Sc4AsSe3 (Cmmm)

The starting structure is a calculated one from the Alexandria database (agm006013866).

Method
Structure relaxed by r2SCAN in the program VASP. Also run on that structure: the hybrid HSE06 (VASP). Relaxed separately: PBEsol (GPAW) and the machine-learned potential SevenNet-l3i5.

Computing times, on virtual CPUs of a shared Intel Xeon server
Method | k-points | One run
r2SCAN (VASP) | 6×6×10 | not given
r2SCAN (GPAW) | 6×6×10 | 8.4 min on 8 CPUs
PBEsol (GPAW) | 6×6×10 | 3.3 min on 6 CPUs
r2SCAN+rVV10 (VASP) | 6×6×10 | not given
HLE17 (VASP) | 6×6×10 | not given
HSE06 (VASP) | 6×6×8 | not given
SevenNet-l3i5 | n/a | under 1 s on 1 CPU
One run is the wall time to compute the 8-atom cell from scratch, at fixed geometry with those k-points, plus any analysis of its bands, orbitals and charges, which differs between methods. HSE06 (VASP) takes its exact exchange from every second k-point along each axis.

HSE06 tends to make a metal's bands too wide and its moments too large, so a GGA is often nearer to measurement. The density of states is a broadened average over interpolated bands, and can be 20% or more from the value at the Fermi level itself. The k-mesh alone can make changes of about 3% in the density of states, so its trend here is hardly resolved.

Structure
{"space_group": "Cmmm (No. 65)", "abc_angstrom": [7.766, 10.963, 3.863], "angles": [90, 90, 90], "sites": [["Sc", "4g", 0.2626, 0, 0], ["Sc", "4j", 0, 0.2577, 0.5], ["As", "2c", 0, 0.5, 0.5], ["Se", "2d", 0, 0, 0.5], ["Se", "4e", 0.25, 0.25, 0]]}

Properties
Method | Formation energy (eV/atom) | Volume per atom (Å³) | Bulk modulus (GPa) | Density of states at E_F (states/eV per atom)
r2SCAN | −1.801 | 20.55 | n/a | 0.49
HSE06 | n/a | n/a | n/a | 0.39
PBEsol | −1.653 | 19.71 | n/a | 0.47
SevenNet-l3i5 | −1.613 | 20.58 | 87 | n/a

It has no band gap in r2SCAN, and the states at the Fermi level are mainly Sc d. It has none in HSE06 either.

Stability
At 0 K, SevenNet-l3i5 finds no imaginary vibration in a supercell of 64 atoms.